NbRh3Ga2 (P4/mmm)

This crystal was built from VRh3Ga2 (P4/mmm) by replacing V by Nb.

The geometry is from r2SCAN (our DFT code, 500 eV cutoff) under symmetry constraints. Values from the hybrid HSE06 (our DFT code), PBEsol (our DFT code) and the machine-learned potential PET-OMat-S follow a separate relaxation.

Computing times, on virtual CPUs of a shared AMD EPYC server
Method | k-points | One run
r2SCAN (our DFT code) | 12×12×4 | 46 s on 1 CPU
PBEsol (our DFT code) | 12×12×4 | 26 s on 1 CPU
MS2 (VASP) | 12×12×4 | not given
HSE06 (our DFT code) | 10×10×3 | 30 s on 4 CPUs
HSEsol (our DFT code) | 10×10×3 | 41 s on 4 CPUs
PET-OMat-S | n/a | under 1 s on 1 CPU
One run is the wall time to compute the 6-atom cell from scratch, at fixed geometry with those k-points, plus any analysis of its bands, orbitals and charges, which differs between methods.

HSE06 tends to make a metal's bands too wide and its moments too large, so a GGA is often nearer to measurement. The density of states is a broadened average over interpolated bands, and can be 20% or more from the value at the Fermi level itself.

Tetragonal, P4/mmm (No. 123), with a = 2.912 Å, c = 10.052 Å
Nb 1a (0, 0, 0)
Ga 2g (0, 0, 0.3425)
Rh 1d (1/2, 1/2, 1/2), 2h (1/2, 1/2, 0.1901)

Formation energy (eV/atom): r2SCAN gives −0.691, HSE06 gives −0.860, PBEsol gives −0.663, PET-OMat-S gives −0.612
Volume per atom (Å³): r2SCAN gives 14.21, HSE06 gives 14.09, PBEsol gives 14.03, PET-OMat-S gives 14.62
Bulk modulus (GPa): HSE06 gives 231, PBEsol gives 229, PET-OMat-S gives 195
Density of states at E_F (states/eV per atom): r2SCAN gives 0.32, HSE06 gives 0.27, PBEsol gives 0.34
Shear modulus (GPa): HSE06 gives 102, PBEsol gives 103, PET-OMat-S gives 88
Debye temperature from elasticity (K): HSE06 gives 427, PBEsol gives 429, PET-OMat-S gives 399
Highest phonon at Γ (cm⁻¹): r2SCAN gives 243, HSE06 gives 248, PBEsol gives 244, PET-OMat-S gives 232

It has no band gap in r2SCAN, and the states at the Fermi level are mainly Rh d and Nb d. It has none in HSE06 or HSEsol either. mBEEF in the program VASP has no result, as its relaxation didn't settle in 14 steps.

At 0 K, r2SCAN finds no imaginary vibration at the zone centre.